Crystal record: LiZrCoSi (P-43m)

This crystal was modelled from LiTiIrSi (F-43m) by replacing Ti by Zr, then replacing Ir by Co, then rearranging the Li and Co atoms into a pattern of space group P-43m.

VASP relaxed the cell in r2SCAN, with PBE PAW potentials (Li_sv, Si, Co, Zr_sv), a 520 eV cutoff, Gaussian smearing of 0.1 eV. A copy was also relaxed with PBEsol (GPAW) and the machine-learned potential MACE-MPA-0.

Computing times, on virtual CPUs of a shared Intel Xeon server
Method | k-points | One run
r2SCAN (VASP) | 6×6×6 | not given
r2SCAN (GPAW) | 6×6×6 | 5.4 min on 8 CPUs
PBEsol (GPAW) | 6×6×6 | 2.1 min on 8 CPUs
MGGAC (VASP) | 6×6×6 | not given
HSE06 (VASP) | 3×3×3 | not given
HSE03 (VASP) | 3×3×3 | not given
MACE-MPA-0 | n/a | under 1 s on 1 CPU
PBEsol+DMFT (w2dynamics) | 6×6×6 | not given
One run is the wall time to compute the 16-atom cell from scratch, at fixed geometry with those k-points, plus any analysis of its bands, orbitals and charges, which differs between methods. DMFT's k-points and times are for primitive cells, which can have fewer atoms, and one run covers its bands and all the iterations of its loop.

r2SCAN tends to overstate a metal's moments. The density of states is a broadened average over interpolated bands, and can be 20% or more from the value at the Fermi level itself. The spins were started parallel, and another order may lie lower.

{"space_group": "P-43m (No. 215)", "abc_angstrom": [5.992, 5.992, 5.992], "angles": [90, 90, 90], "sites": [["Li", "3d", 0, 0, 0.5], ["Co", "1b", 0.5, 0.5, 0.5], ["Si", "4e", 0.2564, 0.2564, 0.7436], ["Zr", "4e", 0.2489, 0.2489, 0.2489], ["Co", "3c", 0, 0.5, 0.5], ["Li", "1a", 0, 0, 0]]}

At 0 K, MACE-MPA-0 finds no imaginary vibration at the zone centre. In r2SCAN another ordering, of space group F-43m, lies 168 meV/atom lower.

Property | Method and value
Formation energy (eV/atom) | r2SCAN gives −0.405, PBEsol gives −0.449, MACE-MPA-0 gives −0.410
Spin moment per atom (μB) | r2SCAN gives 0.21, PBEsol gives 0.08
Volume per atom (Å³) | r2SCAN gives 13.45, PBEsol gives 13.18, MACE-MPA-0 gives 13.39
Bulk modulus (GPa) | MACE-MPA-0 gives 130
Density of states within 0.4 eV of E_F (states/eV per atom) | r2SCAN gives 0.30, PBEsol gives 0.41

It has no band gap in r2SCAN, and the states at the Fermi level are mainly Co d and Zr d. Dynamical mean-field theory (PBEsol+DMFT in w2dynamics; U = 7.3 eV and J = 0.88 eV on Co d) describes the paramagnet at 600 K. Such results depend on U and J. The paramagnet is a metal whose quasiparticles are damped, so its mass enhancement is rough. It has a mass enhancement of 1.6 and unscreened d moments of up to 0.7 μB.